Relaxed structures: Mn5Pt4Au

In Mn5Pt4Au, the spins of the Mn atoms were started parallel, alternating in sign from one plane of Mn to the next, or absent. The atoms, the lattice and the sizes of the moments relaxed in each state.

Mn5Pt4Au (P4/mmm), spins ferromagnetic, relaxed in r2SCAN:
{"group": "P4/mmm", "cell": {"a": 2.972, "c": 17.305}, "sites": [["Au", "1d", 0.5, 0.5, 0.5], ["Mn", "1a", 0, 0, 0], ["Mn", "2g", 0, 0, 0.1967], ["Mn", "2g", 0, 0, 0.3936], ["Pt", "2h", 0.5, 0.5, 0.0986], ["Pt", "2h", 0.5, 0.5, 0.2956]]}

Mn5Pt4Au (P4/mmm), spins ferromagnetic, relaxed in PBEsol:
{"group": "P4/mmm", "cell": {"a": 2.898, "c": 17.48}, "sites": [["Au", "1d", 0.5, 0.5, 0.5], ["Mn", "1a", 0, 0, 0], ["Mn", "2g", 0, 0, 0.1975], ["Mn", "2g", 0, 0, 0.3946], ["Pt", "2h", 0.5, 0.5, 0.099], ["Pt", "2h", 0.5, 0.5, 0.2965]]}

Mn5Pt4Au (started in P4/mmm), spins alternating (100) planes, relaxed in r2SCAN:
{"group": "Pmmm", "cell": {"a": 2.857, "b": 2.924, "c": 18.086}, "sites": [["Au", "1h", 0.5, 0.5, 0.5], ["Mn", "1a", 0, 0, 0], ["Mn", "2q", 0, 0, 0.1972], ["Mn", "2q", 0, 0, 0.3933], ["Pt", "2t", 0.5, 0.5, 0.099], ["Pt", "2t", 0.5, 0.5, 0.2974]]}

Mn5Pt4Au (started in P4/mmm), spins alternating (100) planes, relaxed in PBEsol:
{"group": "Pmmm", "cell": {"a": 2.768, "b": 2.85, "c": 18.148}, "sites": [["Au", "1h", 0.5, 0.5, 0.5], ["Mn", "1a", 0, 0, 0], ["Mn", "2q", 0, 0, 0.1976], ["Mn", "2q", 0, 0, 0.3938], ["Pt", "2t", 0.5, 0.5, 0.0991], ["Pt", "2t", 0.5, 0.5, 0.2977]]}

Mn5Pt4Au (P4/mmm), spins alternating (110) planes, relaxed in r2SCAN:
{"group": "P4/mmm", "cell": {"a": 2.854, "c": 18.53}, "sites": [["Au", "1d", 0.5, 0.5, 0.5], ["Mn", "1a", 0, 0, 0], ["Mn", "2g", 0, 0, 0.1958], ["Mn", "2g", 0, 0, 0.3916], ["Pt", "2h", 0.5, 0.5, 0.0982], ["Pt", "2h", 0.5, 0.5, 0.2956]]}

Mn5Pt4Au (P4/mmm), spins alternating (110) planes, relaxed in PBEsol:
{"group": "P4/mmm", "cell": {"a": 2.761, "c": 18.645}, "sites": [["Au", "1d", 0.5, 0.5, 0.5], ["Mn", "1a", 0, 0, 0], ["Mn", "2g", 0, 0, 0.1966], ["Mn", "2g", 0, 0, 0.3924], ["Pt", "2h", 0.5, 0.5, 0.0987], ["Pt", "2h", 0.5, 0.5, 0.2964]]}

Mn5Pt4Au (P4/mmm), no spin, relaxed in r2SCAN:
{"group": "P4/mmm", "cell": {"a": 2.629, "c": 18.989}, "sites": [["Au", "1d", 0.5, 0.5, 0.5], ["Mn", "1a", 0, 0, 0], ["Mn", "2g", 0, 0, 0.1973], ["Mn", "2g", 0, 0, 0.3945], ["Pt", "2h", 0.5, 0.5, 0.0988], ["Pt", "2h", 0.5, 0.5, 0.2969]]}

Mn5Pt4Au (P4/mmm), no spin, relaxed in PBEsol:
{"group": "P4/mmm", "cell": {"a": 2.623, "c": 18.781}, "sites": [["Au", "1d", 0.5, 0.5, 0.5], ["Mn", "1a", 0, 0, 0], ["Mn", "2g", 0, 0, 0.1974], ["Mn", "2g", 0, 0, 0.3947], ["Pt", "2h", 0.5, 0.5, 0.0989], ["Pt", "2h", 0.5, 0.5, 0.2972]]}
